Crystal record: Ni3In2 (P63/mmc)

The starting structure is a calculated one from the Open Quantum Materials Database.

Structure relaxed by r2SCAN in our DFT code. Also run on that structure: the hybrid HSE06 (our DFT code). Relaxed separately: PBEsol (our DFT code) and the machine-learned potential MACE-MPA-0.

Computing times, on virtual CPUs of a shared AMD EPYC server
Method | k-points | One run
r2SCAN (our DFT code) | 7×7×3 | 75 s on 1 CPU
r2SCAN (VASP) | 7×7×3 | not given
PBEsol (our DFT code) | 7×7×3 | 50 s on 1 CPU
r2SCAN+rVV10 (our DFT code) | 7×7×3 | 48 s on 1 CPU
HSE06 (our DFT code) | 7×7×3 | 48 s on 16 CPUs
MACE-MPA-0 | n/a | under 1 s on 1 CPU
One run is the wall time to compute the 20-atom cell from scratch, at fixed geometry with those k-points, plus any analysis of its bands, orbitals and charges, which differs between methods.

The properties listed below are for a state with no moment on Ni. HSE06 tends to make a metal's bands too wide and its moments too large, so a GGA is often nearer to measurement. The density of states is a broadened average over interpolated bands, and can be 20% or more from the value at the Fermi level itself.

The crystal is hexagonal, P63/mmc (No. 194), with a = 5.216 Å, c = 12.805 Å. Its sites are Ni 12k (0.1637, 0.3275, 0.0810); In 2b (0, 0, 1/4), 2c (1/3, 2/3, 1/4), 4f (2/3, 1/3, 0.0908).

Property | r2SCAN | HSE06 | PBEsol | MACE-MPA-0
Formation energy (eV/atom) | −0.154 | n/a | −0.171 | −0.139
Volume per atom (Å³) | 15.09 | n/a | 14.84 | 15.58
Bulk modulus (GPa) | n/a | n/a | 125 | 95
Density of states within 0.4 eV of E_F (states/eV per atom) | 0.56 | 0.29 | 0.62 | n/a
Shear modulus (GPa) | n/a | n/a | 60 | 48
Debye temperature from elasticity (K) | n/a | n/a | 347 | 312
Highest phonon at Γ (cm⁻¹) | n/a | n/a | 261 | 225

It has no band gap in r2SCAN, and the states at the Fermi level are mainly Ni d. It has none in HSE06 either.

At 0 K, PBEsol finds no imaginary vibration at the zone centre.